Tetragonal K2MgCl2I2 from first principles

The starting structure is a calculated one from the Alexandria database (agm004543484).

Method
Our DFT code relaxed the cell in HSE06, with our DFT code's soft PAW datasets, plane waves to 420 eV, Gaussian smearing of 0.02 eV. A copy was also relaxed with r2SCAN (our DFT code), the machine-learned potential SevenNet-0 and r2SCAN+D4 (VASP).

Computing times, on virtual CPUs of a shared AMD EPYC server
Method | k-points | One run
HSE06 (our DFT code) | 5×5×5 | 42 s on 4 CPUs
HSE06 (VASP) | 3×3×3 | not given
r2SCAN (our DFT code) | 5×5×5 | 30 s on 1 CPU
r2SCAN+D4 (VASP) | 5×5×5 | not given
TASK (GPAW) | 5×5×5 | not given
PBE0-1/3 (VASP) | 3×3×3 | not given
HSE06+BSE (VASP) | 5×5×5 | not given
SevenNet-0 | n/a | under 1 s on 1 CPU
One run is the wall time to compute the 7-atom cell from scratch, at fixed geometry with those k-points, plus any analysis of its bands, orbitals and charges, which differs between methods. Semilocal runs correct the energies, forces and stresses of HSE06 (VASP) and PBE0-1/3 (VASP) for a coarse k-mesh, and a single run's time leaves them out. The time of a method with +BSE in its name includes its semilocal bands and screening, but not the run whose gap it borrows.

Spin-orbit coupling is left out of the properties listed below, though the crystal holds I. The formation energy's elemental references include the I2 molecule.

Structure
Tetragonal, I4/mmm (No. 139), with a = 5.052 Å, c = 17.939 Å
Mg 2a (0, 0, 0)
Cl 4c (0, 1/2, 0)
K 4e (0, 0, 0.3697)
I 4e (0, 0, 0.1631)

Mg has 4 Cl at 2.53 and 2 I at 2.93 Å.

Properties
Property | HSE06 | r2SCAN | SevenNet-0 | r2SCAN+D4
Band gap (eV) | 4.73 | 4.36 | n/a | 4.39
Formation energy (eV/atom) | −1.805 | −1.956 | −1.749 | −2.001
Volume per atom (Å³) | 32.70 | 32.09 | 33.36 | 31.44
Bulk modulus (GPa) | n/a | n/a | 18 | n/a
Harmonic-mean electron mass (m_e) | n/a | 0.442 | n/a | 0.452
Harmonic-mean hole mass (m_e) | n/a | 1.15 | n/a | 1.11
Shear modulus (GPa) | n/a | n/a | 8 | n/a

In HSE06 the gap is direct; the valence edge is mainly I p. TASK in the program GPAW disagrees on the band gap, giving 6.37 eV. PBE0-1/3 typically makes a semiconductor's gap 1.1 eV too wide. The hybrid PBE0-1/3 in the program VASP disagrees on the band gap, giving 6.06 eV. Excitons were added by the Bethe-Salpeter equation (HSE06+BSE, in VASP), on PBEsol bands moved rigidly to the gap of HSE06. The equation's k-mesh and limited bands can put its refractive index 5% off, or 10% near the absorption edge. HSE06's gap is often 1 to 3 eV too narrow in a wide-gap crystal, and about 1 eV in a thin film, which puts the excitons too low by as much, and an index up to 15% too high. In HSE06+BSE, the mean refractive index at 589 nm is 1.96.

Stability
At 0 K, HSE06 finds no imaginary vibration at the zone centre.